CsNa2TaSe2S2 (Fmm2)

This crystal was built from CsNa2TaS4 (I-42m) by replacing 50% of the S by Se in an ordered pattern.

PBEsol: plane-wave DFT (VASP), gave the structure
HSE06: hybrid DFT (VASP), relaxed for itself
MACE-MPA-0: machine-learned potential, relaxed for itself
r2SCAN: meta-GGA DFT (GPAW), relaxed for itself

Computing times, on virtual CPUs of a shared Intel Xeon server
Method | k-points | One run
PBEsol (VASP) | 5×5×5 | not given
r2SCAN (GPAW) | 5×5×5 | 3 min on 6 CPUs
B1WC (VASP) | 3×3×3 | not given
HSE06 (VASP) | 3×3×3 | not given
MACE-MPA-0 | n/a | under 1 s on 1 CPU
One run is the wall time to compute the 8-atom cell from scratch, at fixed geometry with those k-points, plus any analysis of its bands, orbitals and charges, which differs between methods. Semilocal runs correct the energies, forces and stresses of HSE06 (VASP) for a coarse k-mesh, and a single run's time leaves them out.

The formation energy's elemental references include the S8 molecule. The HSE06 k-mesh is coarse, which can put its gap about 0.05 eV off.

Band gap (eV): PBEsol gives 2.14, HSE06 gives 3.11, r2SCAN gives 2.54
Formation energy (eV/atom): PBEsol gives −1.089, HSE06 gives −1.239, MACE-MPA-0 gives −1.150, r2SCAN gives −1.345
Volume per atom (Å³): PBEsol gives 29.63, HSE06 gives 31.51, MACE-MPA-0 gives 32.50, r2SCAN gives 30.93
Mean static permittivity: PBEsol gives 8.3
Bulk modulus (GPa): MACE-MPA-0 gives 16
Harmonic-mean electron mass (m_e): PBEsol gives 1.005

In PBEsol the gap is direct; the valence edge is mainly Se p; the conduction edge is mainly Ta d.

At 0 K, PBEsol finds almost no stiffness against one strain. Its PBEsol energy of mixing from CsNa2TaS4 and CsNa2TaSe4 in the I-42m structure is −4 meV/atom.

The crystal is orthorhombic (Fmm2). Its primitive cell in POSCAR format:
CsNa2TaSe2S2
1.0
-3.4996 3.4996 4.4096
3.4996 -3.4996 4.4096
3.8399 3.8399 -4.4096
Na Se S Cs Ta
2 2 2 1 1
Direct
0.7001 0.2001 0.5
0.2001 0.7001 0.5
0.5557 0.5557 0.3733
0.1824 0.1824 0.6267
0.4857 0.8538 0
0.8538 0.4857 0
0.0044 0.0044 0
0.5178 0.5178 0